Relaxed structures: Ni3Sn2Bi2

Biaxial strain was applied to Ni3Sn2Bi2 in the (010) plane. Positive strain is tensile. Indices refer to the conventional cell of the ordered crystal (Cm). The atoms and the rest of the lattice relaxed, so that the only stress is the imposed one.

Ni3Sn2Bi2 (Cm), relaxed in PBEsol (VASP):
{"group": "Cm", "cell": {"a": 12.433, "b": 4.108, "c": 5.376, "beta": 105.06}, "sites": [["Bi", "2a", 0.1679, 0, 0.8108], ["Bi", "2a", 0.4283, 0, 0.685], ["Ni", "2a", 0.2193, 0, 0.332], ["Ni", "2a", 0.2805, 0.5, 0.6609], ["Ni", "2a", 0.4978, 0.5, 0.021], ["Sn", "2a", 0.0787, 0.5, 0.3007], ["Sn", "2a", 0.3274, 0.5, 0.1895]]}

Ni3Sn2Bi2 (Cm), relaxed in LDA (CP2K):
{"group": "Cm", "cell": {"a": 12.287, "b": 4.071, "c": 5.344, "beta": 105.26}, "sites": [["Bi", "2a", 0.1694, 0, 0.8147], ["Bi", "2a", 0.4289, 0, 0.6833], ["Ni", "2a", 0.2183, 0, 0.3345], ["Ni", "2a", 0.2805, 0.5, 0.6562], ["Ni", "2a", 0.4978, 0.5, 0.0204], ["Sn", "2a", 0.0771, 0.5, 0.3021], ["Sn", "2a", 0.3279, 0.5, 0.1888]]}

Ni3Sn2Bi2 (Cm), -1% biaxial strain in the (010) plane, relaxed in PBEsol (VASP):
{"group": "Cm", "cell": {"a": 12.308, "b": 4.149, "c": 5.322, "beta": 105.06}, "sites": [["Bi", "2a", 0.168, 0, 0.8089], ["Bi", "2a", 0.4288, 0, 0.6856], ["Ni", "2a", 0.2187, 0, 0.332], ["Ni", "2a", 0.2813, 0.5, 0.6621], ["Ni", "2a", 0.4981, 0.5, 0.0206], ["Sn", "2a", 0.0782, 0.5, 0.3], ["Sn", "2a", 0.327, 0.5, 0.1908]]}

Ni3Sn2Bi2 (Cm), -1% biaxial strain in the (010) plane, relaxed in LDA (CP2K):
{"group": "Cm", "cell": {"a": 12.163, "b": 4.112, "c": 5.291, "beta": 105.26}, "sites": [["Bi", "2a", 0.1696, 0, 0.8127], ["Bi", "2a", 0.4295, 0, 0.6838], ["Ni", "2a", 0.2175, 0, 0.3343], ["Ni", "2a", 0.2815, 0.5, 0.6581], ["Ni", "2a", 0.498, 0.5, 0.0198], ["Sn", "2a", 0.0766, 0.5, 0.3012], ["Sn", "2a", 0.3274, 0.5, 0.19]]}

Ni3Sn2Bi2 (Cm), -2% biaxial strain in the (010) plane, relaxed in PBEsol (VASP):
{"group": "Cm", "cell": {"a": 12.184, "b": 4.189, "c": 5.268, "beta": 105.06}, "sites": [["Bi", "2a", 0.1681, 0, 0.8072], ["Bi", "2a", 0.4292, 0, 0.6862], ["Ni", "2a", 0.2181, 0, 0.3319], ["Ni", "2a", 0.2818, 0.5, 0.6632], ["Ni", "2a", 0.4983, 0.5, 0.0202], ["Sn", "2a", 0.0777, 0.5, 0.2993], ["Sn", "2a", 0.3268, 0.5, 0.192]]}

Ni3Sn2Bi2 (Cm), -2% biaxial strain in the (010) plane, relaxed in LDA (CP2K):
{"group": "Cm", "cell": {"a": 12.04, "b": 4.154, "c": 5.237, "beta": 105.26}, "sites": [["Bi", "2a", 0.1696, 0, 0.8108], ["Bi", "2a", 0.4299, 0, 0.6843], ["Ni", "2a", 0.2169, 0, 0.3341], ["Ni", "2a", 0.2823, 0.5, 0.6598], ["Ni", "2a", 0.4981, 0.5, 0.0194], ["Sn", "2a", 0.0762, 0.5, 0.3004], ["Sn", "2a", 0.327, 0.5, 0.1912]]}

Ni3Sn2Bi2 (Cm), -3% biaxial strain in the (010) plane, relaxed in PBEsol (VASP):
{"group": "Cm", "cell": {"a": 12.06, "b": 4.231, "c": 5.214, "beta": 105.06}, "sites": [["Bi", "2a", 0.1681, 0, 0.8054], ["Bi", "2a", 0.4296, 0, 0.6869], ["Ni", "2a", 0.2178, 0, 0.3317], ["Ni", "2a", 0.2823, 0.5, 0.6643], ["Ni", "2a", 0.4985, 0.5, 0.02], ["Sn", "2a", 0.0773, 0.5, 0.2985], ["Sn", "2a", 0.3265, 0.5, 0.1932]]}

Ni3Sn2Bi2 (Cm), -3% biaxial strain in the (010) plane, relaxed in LDA (CP2K):
{"group": "Cm", "cell": {"a": 11.917, "b": 4.197, "c": 5.184, "beta": 105.26}, "sites": [["Bi", "2a", 0.1695, 0, 0.8089], ["Bi", "2a", 0.4303, 0, 0.6849], ["Ni", "2a", 0.2164, 0, 0.3336], ["Ni", "2a", 0.283, 0.5, 0.6615], ["Ni", "2a", 0.4982, 0.5, 0.019], ["Sn", "2a", 0.0759, 0.5, 0.2995], ["Sn", "2a", 0.3267, 0.5, 0.1924]]}

Ni3Sn2Bi2 (Cm), -3% biaxial strain in the (010) plane, other dimensions held, relaxed in PBEsol (VASP):
{"group": "Cm", "cell": {"a": 12.06, "b": 4.108, "c": 5.214, "beta": 105.06}, "sites": [["Bi", "2a", 0.1678, 0, 0.807], ["Bi", "2a", 0.43, 0, 0.6858], ["Ni", "2a", 0.2181, 0, 0.332], ["Ni", "2a", 0.282, 0.5, 0.6639], ["Ni", "2a", 0.4981, 0.5, 0.0188], ["Sn", "2a", 0.0768, 0.5, 0.3001], ["Sn", "2a", 0.3272, 0.5, 0.1925]]}

Ni3Sn2Bi2 (Cm), -3% biaxial strain in the (010) plane, other dimensions held, relaxed in LDA (CP2K):
{"group": "Cm", "cell": {"a": 11.917, "b": 4.071, "c": 5.184, "beta": 105.26}, "sites": [["Bi", "2a", 0.1693, 0, 0.8106], ["Bi", "2a", 0.4308, 0, 0.6839], ["Ni", "2a", 0.217, 0, 0.334], ["Ni", "2a", 0.2824, 0.5, 0.6606], ["Ni", "2a", 0.4978, 0.5, 0.0182], ["Sn", "2a", 0.0753, 0.5, 0.3011], ["Sn", "2a", 0.3273, 0.5, 0.1915]]}
